Relaxed structures: V2W2Mo3

In V2W2Mo3, every W atom was replaced by Ta or Re. Each began in the structure of V2W2Mo3, and the atoms and the lattice relaxed within its symmetry.

V2W2Mo3 (C2/m), relaxed in SCAN+rVV10 (VASP):
{"group": "C2/m", "cell": {"a": 9.279, "b": 4.387, "c": 5.124, "beta": 95.6}, "sites": [["Mo", "2a", 0, 0, 0], ["Mo", "4i", 0.1446, 0, 0.5744], ["V", "4i", 0.215, 0.5, 0.8575], ["W", "4i", 0.073, 0.5, 0.2843]]}

V2Ta2Mo3 (C2/m), relaxed in PBEsol (VASP):
{"group": "C2/m", "cell": {"a": 9.427, "b": 4.386, "c": 5.218, "beta": 96.7}, "sites": [["Mo", "2a", 0, 0, 0], ["Mo", "4i", 0.1419, 0, 0.5806], ["Ta", "4i", 0.0752, 0.5, 0.279], ["V", "4i", 0.2197, 0.5, 0.8483]]}

V2Re2Mo3 (C2/m), relaxed in PBEsol (VASP):
{"group": "C2/m", "cell": {"a": 9.166, "b": 4.36, "c": 5.082, "beta": 95.55}, "sites": [["Mo", "2a", 0, 0, 0], ["Mo", "4i", 0.1451, 0, 0.5742], ["Re", "4i", 0.0713, 0.5, 0.2828], ["V", "4i", 0.2154, 0.5, 0.859]]}

V2Re2Mo3 (C2/m), relaxed in SCAN+rVV10 (VASP):
{"group": "C2/m", "cell": {"a": 9.174, "b": 4.363, "c": 5.085, "beta": 95.53}, "sites": [["Mo", "2a", 0, 0, 0], ["Mo", "4i", 0.1453, 0, 0.5734], ["Re", "4i", 0.0717, 0.5, 0.2836], ["V", "4i", 0.2143, 0.5, 0.8594]]}

V2Ta2Mo3 (C2/m), held on the lattice of V2W2Mo3, relaxed in r2SCAN (VASP):
{"group": "C2/m", "cell": {"a": 9.332, "b": 4.41, "c": 5.152, "beta": 95.6}, "sites": [["Mo", "2a", 0, 0, 0], ["Mo", "4i", 0.1416, 0, 0.5801], ["Ta", "4i", 0.0755, 0.5, 0.2775], ["V", "4i", 0.2204, 0.5, 0.8468]]}

V2Ta2Mo3 (C2/m), held on the lattice of V2W2Mo3, relaxed in PBEsol (VASP):
{"group": "C2/m", "cell": {"a": 9.269, "b": 4.379, "c": 5.119, "beta": 95.64}, "sites": [["Mo", "2a", 0, 0, 0], ["Mo", "4i", 0.1422, 0, 0.5797], ["Ta", "4i", 0.0751, 0.5, 0.2784], ["V", "4i", 0.2196, 0.5, 0.8485]]}

V2Ta2Mo3 (C2/m), held on the lattice of V2W2Mo3, relaxed in SCAN+rVV10 (VASP):
{"group": "C2/m", "cell": {"a": 9.28, "b": 4.387, "c": 5.123, "beta": 95.59}, "sites": [["Mo", "2a", 0, 0, 0], ["Mo", "4i", 0.1425, 0, 0.5793], ["Ta", "4i", 0.0752, 0.5, 0.2787], ["V", "4i", 0.2187, 0.5, 0.849]]}
